Cd2ZnHgSe2Te2 (Pm)

This crystal was built from CdHgSeTe (R3m; itself made from HgTe by substitution) by making a 1 + 1 superlattice of Hg and Zn (11-20) planes (on the ordered crystal's own axes).

We optimised the atoms and lattice with plane-wave PBE in VASP, keeping the symmetry. We then ran the hybrid HSE06 (VASP) on the result. For comparison we relaxed it with the machine-learned potential PET-MAD-S 1.6.

Computing times, on virtual CPUs of a shared server
Method | k-points | One run
PBE (VASP) | 6×4×4 | 3.8 min on 1 CPU
mBJ (VASP) | 6×4×4 | 92 s on 4 CPUs
HSE06 (VASP) | 4×2×2 | 4.4 min on 8 CPUs
PET-MAD-S 1.6 | n/a | under 1 s on 1 CPU
One run is the wall time to compute the 8-atom cell from scratch, at fixed geometry with those k-points, plus any analysis of its bands, orbitals and charges, which differs between methods.

Spin-orbit coupling is left out of the properties listed below, though the crystal holds Hg and Te.

{"space_group": "Pm (No. 6)", "abc_angstrom": [7.718, 4.463, 7.751], "angles": [90, 109.61, 90], "sites": [["Se", "1a", 0.8634, 0, 0.6223], ["Se", "1b", 0.8777, 0.5, 0.1261], ["Cd", "1a", 0.9858, 0, 0.9959], ["Cd", "1b", 0.9862, 0.5, 0.4953], ["Te", "1a", 0.3782, 0, 0.1436], ["Te", "1b", 0.3841, 0.5, 0.6113], ["Zn", "1a", 0.5197, 0, 0.5086], ["Hg", "1b", 0.5049, 0.5, 0.9971]]}

Zn has 1 Se at 2.50 and 3 Te at 2.67 to 2.70 Å; Cd has 3 Se at 2.69 to 2.73 and 1 Te at 2.86 to 2.90 Å; Hg has 1 Se at 2.71 and 3 Te at 2.82 Å.

Property | PBE | HSE06 | PET-MAD-S 1.6
Band gap (eV) | 0.00 | 0.79 | n/a
Formation energy (eV/atom) | −0.450 | n/a | −0.569
Volume per atom (Å³) | 31.44 | n/a | 30.41
Bulk modulus (GPa) | n/a | n/a | 44

It has no band gap in PBE. mBJ in the program VASP disagrees on the band gap, giving 1.07 eV.

At 0 K, PET-MAD-S 1.6 finds no imaginary vibration in a supercell of 16 atoms.